Computed properties of MnCoPtPd (Pmmm)

MnCoPtPd was derived from MnCoPtNi (Pmmm; itself made from MnNi3 by substitution) by replacing Ni by Pd.

How was it computed?
VASP relaxed the cell in PBEsol, with PBE PAW potentials (Mn_pv, Co, Pd, Pt), a 500 eV cutoff, Gaussian smearing of 0.1 eV. That geometry also served for r2SCAN (Quantum ESPRESSO). A copy was also relaxed with the machine-learned potential MACE-MPA-0.

Computing times, on virtual CPUs of a shared server
Method | k-points | One run
PBEsol (VASP) | 11×11×11 | not given
r2SCAN (Quantum ESPRESSO) | 11×11×11 | 12 min on 16 CPUs
MACE-MPA-0 | n/a | under 1 s on 1 CPU
One run is the wall time to compute the 4-atom cell from scratch, at fixed geometry with those k-points, plus any analysis of its bands, orbitals and charges, which differs between methods.

The density of states is a broadened average over interpolated bands, and can be 20% or more from the value at the Fermi level itself. The formation energy's elemental references include antiferromagnetic fcc Mn. The Fermi velocity is from interpolated bands, which at times puts it 10 to 20% too low. Bulk MnCoPtPd was computed with parallel spins. At its relaxed geometry under PBEsol, one antiparallel start ends within 15 meV per magnetic atom, so the true order is left open. The k-mesh alone can make changes of about 3% in the density of states, so its trend here is hardly resolved.

What does the calculation predict?
Property | PBEsol | MACE-MPA-0 | r2SCAN
Formation energy (eV/atom) | −0.106 | −0.175 | n/a
Spin moment per atom (μB) | 1.39 | n/a | 1.65
Volume per atom (Å³) | 13.24 | 14.13 | n/a
Bulk modulus (GPa) | n/a | 176 | n/a
Density of states at E_F (states/eV per atom) | 1.18 | n/a | 0.64
Mean Fermi velocity (10⁵ m/s) | 2.7 | n/a | 4.4

It has no band gap in PBEsol, and the states at the Fermi level are mainly Co d and Mn d.

What is known of its stability?
At 0 K, MACE-MPA-0 finds no imaginary vibration in a supercell of 32 atoms.

Where are the atoms?
Orthorhombic, Pmmm (No. 47), with a = 3.689 Å, b = 3.788 Å, c = 3.790 Å
Mn 1a (0, 0, 0)
Co 1g (0, 1/2, 1/2)
Pd 1d (1/2, 0, 1/2)
Pt 1f (1/2, 1/2, 0)